Computed properties of PbHg3S2Se2 (Fmm2)

PbHg3S2Se2 was modelled from MgCd3S2Se2 (Fmm2; itself made from CdSe by substitution) by replacing Cd by Hg, then replacing Mg by Pb.

Method
We optimised the atoms and lattice with plane-wave PBEsol in VASP, keeping the symmetry. For comparison we relaxed it with the hybrid HSE06 (VASP) and the machine-learned potential PET-OMat-S.

Computing times, on virtual CPUs of a shared Intel Xeon server
Method | k-points | One run
PBEsol (VASP) | 5×5×5 | 2.6 min on 1 CPU
r2SCAN (VASP) | 5×5×5 | 2.9 min on 6 CPUs
M08-HX (VASP) | 3×3×3 | 4.6 min on 8 CPUs
HSE06 (VASP) | 3×3×3 | 4 min on 16 CPUs
PET-OMat-S | n/a | under 1 s on 1 CPU
One run is the wall time to compute the 8-atom cell from scratch, at fixed geometry with those k-points, plus any analysis of its bands, orbitals and charges, which differs between methods. Semilocal runs correct the energies, forces and stresses of HSE06 (VASP) for a coarse k-mesh, and a single run's time leaves them out.

Spin-orbit coupling is left out of the properties listed below, though the crystal holds Hg and Pb. The formation energy's elemental references include the S8 molecule. The HSE06 k-mesh is coarse, which can put its gap about 0.1 eV off.

Properties
Band gap (eV): PBEsol gives 0.73, HSE06 gives 1.43
Formation energy (eV/atom): PBEsol gives −0.194, HSE06 gives −0.270, PET-OMat-S gives −0.201
Volume per atom (Å³): PBEsol gives 29.22, HSE06 gives 29.94, PET-OMat-S gives 30.97
Bulk modulus (GPa): PBEsol gives 47, PET-OMat-S gives 40

In PBEsol the gap is indirect; the valence edge is mainly S p and Se p. M08-HX typically makes a semiconductor's gap 2.1 eV too wide. The hybrid M08-HX in the program VASP disagrees on the band gap, giving 3.40 eV.

Stability
At 0 K, PBEsol finds a vibration that is very soft or unstable, though PBEsol in the program GPAW finds no imaginary vibration at the zone centre.

Structure
The crystal is orthorhombic, Fmm2 (No. 42), with a = 8.548 Å, b = 9.028 Å, c = 12.117 Å. Its sites are Pb 4a (0, 0, 0.7342); S 8c (0, 0.225, 0.1195); Se 8d (0.241, 0, 0.3852); Hg 8b (1/4, 1/4, 0.0052), 4a (0, 0, 0.2460).